Relaxed structures: ZrTiZnGa

Films of ZrTiZnGa with (100) faces were cut to different thicknesses. Each has the bulk's composition, and bare surfaces. The in-plane lattice was held at the bulk's, and all atoms relaxed.

ZrTiZnGa (I-4m2), relaxed in r2SCAN+D3(BJ)-ATM:
{"group": "I-4m2", "cell": {"a": 4.163, "c": 7.712}, "sites": [["Ga", "2c", 0, 0.5, 0.25], ["Ti", "2b", 0, 0, 0.5], ["Zn", "2d", 0, 0.5, 0.75], ["Zr", "2a", 0, 0, 0]]}

The (100) surface of ZrTiZnGa (I-4m2), 4.1 Å film, relaxed in r2SCAN:
8
Lattice="4.1799 0 0 0 7.7427 0 0 0 15.0701" pbc="T T F"
Zr 2.09 3.947 6.367
Zn 0 1.876 6.617
Ga 0 5.866 6.588
Ti 2.09 7.667 6.635
Ti 0 3.796 8.436
Ga 2.09 1.995 8.482
Zn 2.09 5.748 8.453
Zr 0 0.076 8.703

The (100) surface of ZrTiZnGa (I-4m2), 4.1 Å film, relaxed in PBEsol:
8
Lattice="4.1319 0 0 0 7.7187 0 0 0 15.0701" pbc="T T F"
Zr 2.066 3.91 6.39
Zn 0 1.874 6.626
Ga 0 5.847 6.592
Ti 2.066 7.666 6.638
Ti 0 3.806 8.433
Zn 2.066 5.733 8.444
Ga 2.066 1.987 8.479
Zr 0 0.051 8.68

The (100) surface of ZrTiZnGa (I-4m2), 4.1 Å film, relaxed in r2SCAN+D3(BJ)-ATM:
8
Lattice="4.1628 0 0 0 7.7145 0 0 0 15.0701" pbc="T T F"
Zr 2.081 3.921 6.353
Zn 0 1.867 6.625
Ga 0 5.846 6.583
Ti 2.081 7.652 6.626
Ti 0 3.795 8.444
Zn 2.081 5.725 8.445
Ga 2.081 1.989 8.487
Zr 0 0.063 8.717

The (100) surface of ZrTiZnGa (I-4m2), 6.2 Å film, relaxed in r2SCAN:
12
Lattice="4.1799 0 0 0 7.7427 0 0 0 17.1402" pbc="T T F"
Zr 2.09 3.92 6.44
Ga 0 5.829 6.432
Zn 0 1.937 6.575
Ti 2.09 7.683 6.55
Ga 2.09 1.958 8.57
Ti 0 3.897 8.57
Zn 2.09 5.774 8.57
Zr 0 7.704 8.57
Zn 0 1.937 10.565
Ti 2.09 7.683 10.59
Zr 2.09 3.92 10.7
Ga 0 5.829 10.708

The (100) surface of ZrTiZnGa (I-4m2), 6.2 Å film, relaxed in PBEsol:
12
Lattice="4.1319 0 0 0 7.7187 0 0 0 17.1402" pbc="T T F"
Zr 2.066 3.891 6.479
Ga 0 5.807 6.471
Zn 0 1.928 6.583
Ti 2.066 7.679 6.584
Ga 2.066 1.95 8.57
Ti 0 3.879 8.57
Zn 2.066 5.762 8.57
Zr 0 7.69 8.57
Zn 0 1.928 10.557
Ti 2.066 7.679 10.556
Zr 2.066 3.891 10.661
Ga 0 5.807 10.67

The (100) surface of ZrTiZnGa (I-4m2), 6.2 Å film, relaxed in r2SCAN+D3(BJ)-ATM:
12
Lattice="4.1628 0 0 0 7.7145 0 0 0 17.1402" pbc="T T F"
Zr 2.081 3.903 6.436
Ga 0 5.809 6.434
Ti 2.081 7.656 6.548
Zn 0 1.929 6.579
Ga 2.081 1.953 8.57
Ti 0 3.883 8.57
Zn 2.081 5.752 8.57
Zr 0 7.677 8.57
Zn 0 1.929 10.562
Ti 2.081 7.656 10.592
Zr 2.081 3.903 10.705
Ga 0 5.809 10.706

The (100) surface of ZrTiZnGa (I-4m2), 8.3 Å film, relaxed in r2SCAN:
16
Lattice="4.1799 0 0 0 7.7427 0 0 0 19.2104" pbc="T T F"
Zr 2.09 3.937 6.418
Ga 0 5.855 6.448
Ti 2.09 7.679 6.546
Zn 0 1.913 6.56
Ga 2.09 1.938 8.47
Zn 2.09 5.796 8.515
Ti 0 3.874 8.556
Zr 0 7.722 8.629
Zr 2.09 3.851 10.581
Ti 2.09 0.003 10.654
Zn 0 1.924 10.695
Ga 0 5.809 10.741
Ti 0 3.808 12.664
Zn 2.09 5.784 12.65
Zr 0 0.066 12.793
Ga 2.09 1.983 12.762

The (100) surface of ZrTiZnGa (I-4m2), 8.3 Å film, relaxed in PBEsol:
16
Lattice="4.1319 0 0 0 7.7187 0 0 0 19.2104" pbc="T T F"
Zr 2.066 3.905 6.458
Ga 0 5.829 6.496
Zn 0 1.907 6.583
Ti 2.066 7.673 6.583
Ga 2.066 1.935 8.493
Zn 2.066 5.778 8.525
Ti 0 3.859 8.569
Zr 0 7.707 8.631
Ti 2.066 0 10.642
Zr 2.066 3.847 10.58
Zn 0 1.919 10.686
Ga 0 5.794 10.717
Ti 0 3.814 12.627
Zn 2.066 5.766 12.628
Ga 2.066 1.97 12.714
Zr 0 0.046 12.752

The (100) surface of ZrTiZnGa (I-4m2), 8.3 Å film, relaxed in r2SCAN+D3(BJ)-ATM:
16
Lattice="4.1628 0 0 0 7.7145 0 0 0 19.2104" pbc="T T F"
Zr 2.081 3.92 6.42
Ga 0 5.834 6.454
Ti 2.081 7.654 6.548
Zn 0 1.905 6.568
Ga 2.081 1.931 8.475
Zn 2.081 5.774 8.519
Ti 0 3.861 8.56
Zr 0 7.694 8.631
Zr 2.081 3.836 10.58
Ti 2.081 0.003 10.65
Zn 0 1.917 10.692
Ga 0 5.788 10.735
Zn 2.081 5.762 12.643
Ti 0 3.797 12.662
Zr 0 0.063 12.791
Ga 2.081 1.977 12.756
